Trigonal W3NbAl2C2 from first principles

This crystal was modelled from Ti3NbAl2C2 (P3m1; itself made from Ti2AlC by substitution) by replacing Ti by W.

Structure relaxed by PBEsol in a DFT program. Relaxed separately: the machine-learned potential MACE-MPA-0.

Computing times, on virtual CPUs of a shared Intel Xeon (Granite Rapids) server
Method | k-points | One run
PBEsol | 14×14×3 | 62 s on 1 CPU
r2SCAN | 14×14×3 | 51 s on 1 CPU
MACE-MPA-0 | n/a | under 1 s on 1 CPU
One run is the wall time to compute the 8-atom cell from scratch, at fixed geometry with those k-points, plus any analysis of its bands, orbitals and charges, which differs between methods.

The formation energy's elemental references include diamond-cubic C. The resistivity is only the part that phonons cause in a perfect, ordered crystal, by the Boltzmann equation with harmonic phonons and no thermal expansion. In tests, half of 39 compounds measured 1.2 to 2 times PBEsol's, in part from their defects. A third measured more, carbides often several times as much, and a few somewhat less. Spin-orbit coupling is left out, and can matter with W: in tests with Ta, W, Re, Ir and Pt, leaving it out put the resistivity 4 to 36% low. The mean over directions is the inverse of the mean conductivity, and is near a polycrystal's value.

data_W3NbAl2C2
_symmetry_space_group_name_H-M 'P3m1'
_symmetry_Int_Tables_number 156
_cell_length_a 3.008
_cell_length_b 3.008
_cell_length_c 13.626
_cell_angle_alpha 90
_cell_angle_beta 90
_cell_angle_gamma 120
loop_
_atom_site_label
_atom_site_fract_x
_atom_site_fract_y
_atom_site_fract_z
C1 0 0 0.9947
C2 0 0 0.5017
Al1 0.3333 0.6667 0.7483
Al2 0.6667 0.3333 0.2549
W1 0.6667 0.3333 0.5907
W2 0.6667 0.3333 0.9077
W3 0.3333 0.6667 0.4127
Nb1 0.3333 0.6667 0.0891

Method | Formation energy (eV/atom) | Volume per atom (Å³) | Resistivity from phonons at 300 K (mean over directions), in μΩ cm | Bulk modulus (GPa)
PBEsol | −0.180 | 13.35 | 31.3 | 209
MACE-MPA-0 | −0.161 | 13.54 | n/a | 195

It has no band gap in PBEsol, and the states at the Fermi level are mainly W d.

At 0 K, PBEsol finds no imaginary vibration in a supercell of 144 atoms.